Relaxed structures: CoFe

In CoFe, one Co atom in 16 was replaced by Ti, V or W. All runs used one cell of 32 atoms, in which the atoms and the lattice relaxed.

Ti substituting for Co in CoFe (Pm-3m), 1 in 16, spin-polarized, relaxed in PBEsol (doubtful):
{"group": "Fm-3m", "cell": {"a": 11.232}, "sites": [["Co", "4b", 0, 0, 0.5], ["Co", "8c", 0.25, 0.25, 0.25], ["Co", "24d", 0, 0.25, 0.25], ["Co", "24e", 0, 0, 0.2518], ["Fe", "32f", 0.125, 0.125, 0.375], ["Fe", "32f", 0.1264, 0.1264, 0.1264], ["Ti", "4a", 0, 0, 0]]}

Ti substituting for Co in CoFe (Pm-3m), 1 in 16, spin-polarized, relaxed in r2SCAN (doubtful):
{"group": "Fm-3m", "cell": {"a": 11.4}, "sites": [["Co", "4b", 0, 0, 0.5], ["Co", "8c", 0.25, 0.25, 0.25], ["Co", "24d", 0, 0.25, 0.25], ["Co", "24e", 0, 0, 0.2516], ["Fe", "32f", 0.1248, 0.1248, 0.3752], ["Fe", "32f", 0.1272, 0.1272, 0.1272], ["Ti", "4a", 0, 0, 0]]}

V substituting for Co in CoFe (Pm-3m), 1 in 16, spin-polarized, relaxed in PBEsol (doubtful):
{"group": "Fm-3m", "cell": {"a": 11.21}, "sites": [["Co", "4b", 0, 0, 0.5], ["Co", "8c", 0.25, 0.25, 0.25], ["Co", "24d", 0, 0.25, 0.25], ["Co", "24e", 0, 0, 0.2514], ["Fe", "32f", 0.1251, 0.1251, 0.1251], ["Fe", "32f", 0.1252, 0.1252, 0.3748], ["V", "4a", 0, 0, 0]]}

V substituting for Co in CoFe (Pm-3m), 1 in 16, spin-polarized, relaxed in r2SCAN (doubtful):
{"group": "Fm-3m", "cell": {"a": 11.38}, "sites": [["Co", "4b", 0, 0, 0.5], ["Co", "8c", 0.25, 0.25, 0.25], ["Co", "24d", 0, 0.25, 0.25], ["Co", "24e", 0, 0, 0.2504], ["Fe", "32f", 0.1248, 0.1248, 0.3752], ["Fe", "32f", 0.1265, 0.1265, 0.1265], ["V", "4a", 0, 0, 0]]}

W substituting for Co in CoFe (Pm-3m), 1 in 16, spin-polarized, relaxed in PBEsol:
{"group": "Fm-3m", "cell": {"a": 11.25}, "sites": [["Co", "4b", 0, 0, 0.5], ["Co", "8c", 0.25, 0.25, 0.25], ["Co", "24d", 0, 0.25, 0.25], ["Co", "24e", 0, 0, 0.2515], ["Fe", "32f", 0.1249, 0.1249, 0.3751], ["Fe", "32f", 0.1272, 0.1272, 0.1272], ["W", "4a", 0, 0, 0]]}

W substituting for Co in CoFe (Pm-3m), 1 in 16, spin-polarized, relaxed in r2SCAN:
{"group": "Fm-3m", "cell": {"a": 11.412}, "sites": [["Co", "4b", 0, 0, 0.5], ["Co", "8c", 0.25, 0.25, 0.25], ["Co", "24d", 0, 0.25, 0.25], ["Co", "24e", 0, 0, 0.2509], ["Fe", "32f", 0.1246, 0.1246, 0.3754], ["Fe", "32f", 0.1277, 0.1277, 0.1277], ["W", "4a", 0, 0, 0]]}
